AuPt2CoGe2 (P-6m2)

This crystal was built from PdPt2CoGe2 (P-6m2; itself made from Co2Ge by substitution) by replacing Pd by Au.

GPAW relaxed the cell in PBEsol, with GPAW's PBE PAW data sets, plane waves to 650 eV, Gaussian smearing of 0.1 eV. That geometry also served for the hybrid HSE06 (our DFT code) and MS1 (VASP). A copy was also relaxed with the machine-learned potential MACE-MPA-0.

Computing times, on virtual CPUs of a shared AMD EPYC server
Method | k-points | One run
PBEsol (GPAW) | 11×11×7 | not given
MS1 (VASP) | 11×11×7 | not given
r2SCAN (our DFT code) | 11×11×7 | 40 s on 1 CPU
HSE06 (our DFT code) | 9×9×6 | 55 s on 6 CPUs
RPA@r2SCAN (VASP) | n/a | not given
MACE-MPA-0 | n/a | under 1 s on 1 CPU
One run is the wall time to compute the 6-atom cell from scratch, at fixed geometry with those k-points, plus any analysis of its bands, orbitals and charges, which differs between methods. The RPA's time for a cell covers about twenty starts of its program, on the primitive cell and several k-meshes, which count as one run.

A machine-learned potential finds that this structure, once disturbed, distorts and gains at least 143 meV per atom. The properties listed below are for a state with no moment on Co. HSE06 tends to make a metal's bands too wide and its moments too large, so a GGA is often nearer to measurement. MS1 is a meta-GGA “made simple”, with one fitted parameter. The density of states is a broadened average over interpolated bands, and can be 20% or more from the value at the Fermi level itself.

{"space_group": "P-6m2 (No. 187)", "abc_angstrom": [4.29, 4.29, 5.552], "angles": [90, 90, 120], "sites": [["Co", "1e", 0.6667, 0.3333, 0], ["Ge", "1c", 0.3333, 0.6667, 0], ["Ge", "1f", 0.6667, 0.3333, 0.5], ["Au", "1d", 0.3333, 0.6667, 0.5], ["Pt", "2g", 0, 0, 0.2411]]}

Formation energy (eV/atom): PBEsol gives 0.003, MACE-MPA-0 gives 0.001
Volume per atom (Å³): PBEsol gives 14.75, MACE-MPA-0 gives 15.18
Density of states at E_F (states/eV per atom): PBEsol gives 0.64, HSE06 gives 0.45, MS1 gives 0.57
Highest phonon at Γ (cm⁻¹): MACE-MPA-0 gives 211

It has no band gap in PBEsol, and the states at the Fermi level are mainly Co d and Pt d. It has none in HSE06 either. r2SCAN in our DFT code disagrees on the formation energy, giving 0.148 eV/atom.

At 0 K, r2SCAN in our DFT code finds it unstable against strain. The RPA's numerical error is about 5 meV per atom in a crystal with a clear gap and 15 in one without, or at times three times that, so it doesn't resolve smaller differences. Its formation energies count from magnetic elements whose own energies can be 0.1 to 0.2 eV per atom off. In RPA@r2SCAN (VASP), at the PBEsol geometry and so with some strain energy, this crystal's formation energy from the elements is 0.083 eV/atom.